Trigonal ZrSeHBr from first principles

ZrSeHBr was modelled from HfSeHBr (R3m) by replacing Hf by Zr.

Method
r2SCAN+D3(BJ): meta-GGA DFT (VASP), gave the structure
G0W0@HSE06: many-body GW (VASP), at the r2SCAN+D3(BJ) geometry
rev-vdW-DF2: plane-wave DFT (VASP), relaxed for itself

Computing times, on virtual CPUs of a shared Intel Xeon server
Method | k-points | One run
r2SCAN+D3(BJ) (VASP) | 12×12×12 | 3.2 min on 1 CPU
rev-vdW-DF2 (VASP) | 12×12×12 | 1.9 min on 1 CPU
HSE06+D3(BJ) (VASP) | 7×7×7 | 12 min on 16 CPUs
DD-RSH-CAM (VASP) | 7×7×7 | 9.9 min on 16 CPUs
G0W0@HSE06 (VASP) | 5×5×5 | 26 min on 16 CPUs
evGW0@r2SCAN (VASP) | 5×5×5 | 35 min on 16 CPUs
RPA@r2SCAN (VASP) | n/a | 27 min on 8 CPUs
G0W0+BSE (VASP) | 9×9×9 | 23 min on 16 CPUs
One run is the wall time to compute the 4-atom cell from scratch, at fixed geometry with those k-points, plus any analysis of its bands, orbitals and charges, which differs between methods. One run of DD-RSH-CAM (VASP) leaves out the run for its permittivity. The time of a method with +BSE in its name includes its semilocal bands and screening, but not the run whose gap it borrows. The RPA's time for a cell covers about twenty starts of its program, on the primitive cell and several k-meshes, which count as one run.

The G0W0@HSE06 k-mesh misses a band edge, which was reached by a step of 0.28 eV along the r2SCAN+D3(BJ) bands. The formation energy's elemental references include the Br2 molecule.

Structure
The crystal is trigonal (R3m). Its primitive cell in extended XYZ format, in Å:
4
Lattice="1.7952 3.1094 0 -1.7952 3.1094 0 0 -2.073 6.8071" pbc="T T T"
H 0 2.073 6.721
Se 0 2.073 1.717
Br 0 0 4.882
Zr 0 4.146 6.801

Stability
At 0 K, rev-vdW-DF2 finds no imaginary vibration at the zone centre. The RPA's numerical error is about 5 meV per atom in a crystal with a clear gap and 15 in one without, or at times three times that, so it doesn't resolve smaller differences. In RPA@r2SCAN (VASP), at the r2SCAN+D3(BJ) geometry, this crystal's formation energy from the elements is −1.305 eV/atom.

Properties
Property | Method and value
Band gap (eV) | r2SCAN+D3(BJ) gives 2.02, G0W0@HSE06 gives 2.97, rev-vdW-DF2 gives 1.66
Formation energy (eV/atom) | r2SCAN+D3(BJ) gives −1.410, rev-vdW-DF2 gives −1.281
Volume per atom (Å³) | r2SCAN+D3(BJ) gives 19.00, rev-vdW-DF2 gives 18.95
Bulk modulus (GPa) | r2SCAN+D3(BJ) gives 43, rev-vdW-DF2 gives 42
Harmonic-mean electron mass (m_e) | r2SCAN+D3(BJ) gives 0.777
Harmonic-mean hole mass (m_e) | r2SCAN+D3(BJ) gives 0.77

In r2SCAN+D3(BJ) the gap is indirect; the valence edge is mainly Se p; the conduction edge is mainly Zr d. The self-consistent evGW0@r2SCAN in the program VASP gives a band gap of 2.95 eV. Excitons were added by the Bethe-Salpeter equation (G0W0+BSE, in VASP), on r2SCAN bands moved rigidly to the gap of G0W0@HSE06. In tests, such excitons' binding energies lay 10 to 90% above those of published calculations. The ions are held still. In a polar crystal their screening weakens the real binding, at times severalfold if it is well under 1 eV. The equation's k-mesh and limited bands can put its refractive index 5% off, or 10% near the absorption edge. Too narrow a borrowed gap puts the excitons too low by as much, and an index too high. In G0W0+BSE, the lowest direct exciton's binding energy is 0.29 eV, the lowest bright exciton's energy is 2.90 eV and the mean refractive index at 589 nm is 2.99. The binding energy counts from the smallest direct gap, and that exciton is bright.